Relaxed structures: CdZn5S6

One point defect at a time was put into CdZn5S6: S vacancy (site 1 of 6); Li interstitial. The perfect cell has 36 atoms. Its lattice was held, and the atoms relaxed.

CdZn5S6 (P3m1), relaxed in PBE (VASP):
{"group": "P3m1", "cell": {"a": 3.899, "c": 19.263}, "sites": [["Cd", "1a", 0, 0, 0.6696], ["S", "1a", 0, 0, 0.4513], ["S", "1a", 0, 0, 0.8021], ["S", "1b", "1/3", "2/3", 0.127], ["S", "1b", "1/3", "2/3", 0.613], ["S", "1c", "2/3", "1/3", 0.2892], ["S", "1c", "2/3", "1/3", 0.9644], ["Zn", "1a", 0, 0, 0.329], ["Zn", "1b", "1/3", "2/3", 0.0045], ["Zn", "1b", "1/3", "2/3", 0.491], ["Zn", "1c", "2/3", "1/3", 0.1669], ["Zn", "1c", "2/3", "1/3", 0.8421]]}

A neutral S vacancy (site 1 of 6) in CdZn5S6 (P3m1), 36-atom cell, relaxed in PBE (VASP):
35
Lattice="0 6.7539 0 -5.849 3.3769 0 0 0 19.2631" pbc="T T T"
Zn -0.35 2.466 0.171
Zn -1.6 5.843 0.171
S -3.899 2.377 2.223
S -5.845 5.712 2.437
S -1.954 5.712 2.437
Zn -2.016 1.255 3.163
Zn -3.899 4.508 3.179
Zn -5.783 8.008 3.163
S -1.959 1.174 5.523
S -3.899 4.541 5.532
S -5.84 7.928 5.523
Zn -0.003 0.039 6.327
Zn -1.946 3.416 6.327
Zn -3.899 6.793 6.32
S -1.95 3.365 8.688
S -3.899 6.739 8.673
S 0 6.742 8.688
Zn -5.843 5.615 9.479
Zn -1.956 5.615 9.479
Zn -3.899 8.977 9.482
S -5.839 5.567 11.829
S -1.959 5.567 11.829
S -3.899 8.86 11.835
Cd -1.975 3.301 12.904
Cd -5.824 10.055 12.904
Cd -3.899 6.619 13.044
S -1.986 3.219 15.458
S -5.812 9.973 15.458
S -3.899 6.48 15.613
Zn -0.025 4.332 16.14
Zn -1.925 7.709 16.14
Zn -3.899 4.186 16.683
S -1.988 1.152 18.517
S -5.81 7.906 18.517
Zn -3.899 2.852 18.901

A neutral Li interstitial in CdZn5S6 (P3m1), 36-atom cell, relaxed in PBE (VASP):
{"group": "P31m", "cell": {"a": 6.754, "c": 19.263}, "sites": [["Cd", "1a", 0, 0, 0.6675], ["Cd", "2b", "1/3", "2/3", 0.6689], ["Li", "1a", 0, 0, 0.9254], ["S", "1a", 0, 0, 0.4531], ["S", "1a", 0, 0, 0.8036], ["S", "2b", "1/3", "2/3", 0.4529], ["S", "2b", "1/3", "2/3", 0.8024], ["S", "3c", 0, 0.3309, 0.9672], ["S", "3c", 0, 0.3331, 0.2926], ["S", "3c", 0, 0.6658, 0.613], ["S", "3c", 0, 0.6659, 0.1321], ["Zn", "1a", 0, 0, 0.3319], ["Zn", "2b", "1/3", "2/3", 0.3317], ["Zn", "3c", 0, 0.333, 0.1718], ["Zn", "3c", 0, 0.3426, 0.8404], ["Zn", "3c", 0, 0.6609, 0.0117], ["Zn", "3c", 0, 0.6665, 0.4916]]}
